Relaxed structures: Ca6Sn2O

In Ca6Sn2O, every Sn atom was replaced by Si or Ge. Each began in the structure of Ca6Sn2O, and the atoms and the lattice relaxed within its symmetry.

Ca6Sn2O (Fm-3m), relaxed in HSE06 (VASP):
{"group": "Fm-3m", "cell": {"a": 9.862}, "sites": [["Ca", "24e", 0, 0, 0.2441], ["O", "4a", 0, 0, 0], ["Sn", "8c", 0.25, 0.25, 0.25]]}

Ca6Sn2O (Fm-3m), relaxed in SG4 (VASP):
{"group": "Fm-3m", "cell": {"a": 9.776}, "sites": [["Ca", "24e", 0, 0, 0.2443], ["O", "4a", 0, 0, 0], ["Sn", "8c", 0.25, 0.25, 0.25]]}

Ca6Si2O (Fm-3m), unstable to distortion according to a learned potential, relaxed in PBEsol (VASP):
{"group": "Fm-3m", "cell": {"a": 9.467}, "sites": [["Ca", "24e", 0, 0, 0.2465], ["O", "4a", 0, 0, 0], ["Si", "8c", 0.25, 0.25, 0.25]]}

Ca6Si2O (Fm-3m), unstable to distortion according to a learned potential, relaxed in r2SCAN (VASP):
{"group": "Fm-3m", "cell": {"a": 9.555}, "sites": [["Ca", "24e", 0, 0, 0.2464], ["O", "4a", 0, 0, 0], ["Si", "8c", 0.25, 0.25, 0.25]]}

Ca6Si2O (Fm-3m), unstable to distortion according to a learned potential, relaxed in SG4 (VASP):
{"group": "Fm-3m", "cell": {"a": 9.484}, "sites": [["Ca", "24e", 0, 0, 0.2464], ["O", "4a", 0, 0, 0], ["Si", "8c", 0.25, 0.25, 0.25]]}

Ca6Ge2O (Fm-3m), unstable to distortion according to a learned potential, relaxed in HSE06 (VASP):
{"group": "Fm-3m", "cell": {"a": 9.603}, "sites": [["Ca", "24e", 0, 0, 0.246], ["Ge", "8c", 0.25, 0.25, 0.25], ["O", "4a", 0, 0, 0]]}

Ca6Ge2O (Fm-3m), unstable to distortion according to a learned potential, relaxed in PBEsol (VASP):
{"group": "Fm-3m", "cell": {"a": 9.503}, "sites": [["Ca", "24e", 0, 0, 0.2464], ["Ge", "8c", 0.25, 0.25, 0.25], ["O", "4a", 0, 0, 0]]}

Ca6Ge2O (Fm-3m), unstable to distortion according to a learned potential, relaxed in r2SCAN (VASP):
{"group": "Fm-3m", "cell": {"a": 9.581}, "sites": [["Ca", "24e", 0, 0, 0.2463], ["Ge", "8c", 0.25, 0.25, 0.25], ["O", "4a", 0, 0, 0]]}

Ca6Ge2O (Fm-3m), unstable to distortion according to a learned potential, relaxed in SG4 (VASP):
{"group": "Fm-3m", "cell": {"a": 9.527}, "sites": [["Ca", "24e", 0, 0, 0.2462], ["Ge", "8c", 0.25, 0.25, 0.25], ["O", "4a", 0, 0, 0]]}

Ca6Ge2O (Fm-3m), held on the lattice of Ca6Sn2O, relaxed in HSE06 (VASP):
{"group": "Fm-3m", "cell": {"a": 9.862}, "sites": [["Ca", "24e", 0, 0, 0.2445], ["Ge", "8c", 0.25, 0.25, 0.25], ["O", "4a", 0, 0, 0]]}

Ca6Ge2O (Fm-3m), held on the lattice of Ca6Sn2O, relaxed in PBEsol (VASP):
{"group": "Fm-3m", "cell": {"a": 9.747}, "sites": [["Ca", "24e", 0, 0, 0.2449], ["Ge", "8c", 0.25, 0.25, 0.25], ["O", "4a", 0, 0, 0]]}

Ca6Ge2O (Fm-3m), held on the lattice of Ca6Sn2O, relaxed in r2SCAN (VASP):
{"group": "Fm-3m", "cell": {"a": 9.845}, "sites": [["Ca", "24e", 0, 0, 0.2448], ["Ge", "8c", 0.25, 0.25, 0.25], ["O", "4a", 0, 0, 0]]}

Ca6Ge2O (Fm-3m), held on the lattice of Ca6Sn2O, relaxed in SG4 (VASP):
{"group": "Fm-3m", "cell": {"a": 9.776}, "sites": [["Ca", "24e", 0, 0, 0.2447], ["Ge", "8c", 0.25, 0.25, 0.25], ["O", "4a", 0, 0, 0]]}
